Relaxed structures: SrCuGa2Al

In SrCuGa2Al, one Cu atom in 5 was replaced by Ni or Au. All runs used one cell of 25 atoms, in which the atoms and the lattice relaxed.

Ni substituting for Cu in SrCuGa2Al (I-4m2), 1 in 5, relaxed in r2SCAN:
{"group": "I-4", "cell": {"a": 9.458, "c": 10.961}, "sites": [["Al", "2d", 0, 0.5, 0.75], ["Al", "8g", 0.0982, 0.7956, 0.2502], ["Cu", "8g", 0.1056, 0.8011, 0.7493], ["Ga", "4e", 0, 0, 0.1207], ["Ga", "8g", 0.0953, 0.3091, 0.3821], ["Ga", "8g", 0.0991, 0.2983, 0.6207], ["Ni", "2c", 0, 0.5, 0.25], ["Sr", "2b", 0, 0, 0.5], ["Sr", "8g", 0.1014, 0.2981, 0.9969]]}

Ni substituting for Cu in SrCuGa2Al (I-4m2), 1 in 5, relaxed in PBEsol:
{"group": "I-4", "cell": {"a": 9.365, "c": 10.914}, "sites": [["Al", "2d", 0, 0.5, 0.75], ["Al", "8g", 0.0968, 0.794, 0.2499], ["Cu", "8g", 0.1065, 0.802, 0.7489], ["Ga", "4e", 0, 0, 0.1199], ["Ga", "8g", 0.0953, 0.3095, 0.3847], ["Ga", "8g", 0.0993, 0.2974, 0.6207], ["Ni", "2c", 0, 0.5, 0.25], ["Sr", "2b", 0, 0, 0.5], ["Sr", "8g", 0.1014, 0.298, 0.9962]]}

Au substituting for Cu in SrCuGa2Al (I-4m2), 1 in 5, relaxed in r2SCAN:
{"group": "I-4", "cell": {"a": 9.53, "c": 10.961}, "sites": [["Al", "2d", 0, 0.5, 0.75], ["Al", "8g", 0.1, 0.8013, 0.2498], ["Au", "2c", 0, 0.5, 0.25], ["Cu", "8g", 0.0973, 0.7996, 0.7505], ["Ga", "4e", 0, 0, 0.1183], ["Ga", "8g", 0.1009, 0.2999, 0.6196], ["Ga", "8g", 0.1047, 0.2914, 0.3835], ["Sr", "2b", 0, 0, 0.5], ["Sr", "8g", 0.0985, 0.3008, 0.0004]]}

Au substituting for Cu in SrCuGa2Al (I-4m2), 1 in 5, relaxed in PBEsol:
{"group": "I-4", "cell": {"a": 9.441, "c": 10.91}, "sites": [["Al", "2d", 0, 0.5, 0.75], ["Al", "8g", 0.0994, 0.8005, 0.2497], ["Au", "2c", 0, 0.5, 0.25], ["Cu", "8g", 0.0976, 0.7999, 0.7506], ["Ga", "4e", 0, 0, 0.1174], ["Ga", "8g", 0.101, 0.2996, 0.6191], ["Ga", "8g", 0.1049, 0.2913, 0.385], ["Sr", "2b", 0, 0, 0.5], ["Sr", "8g", 0.0984, 0.3009, 0]]}
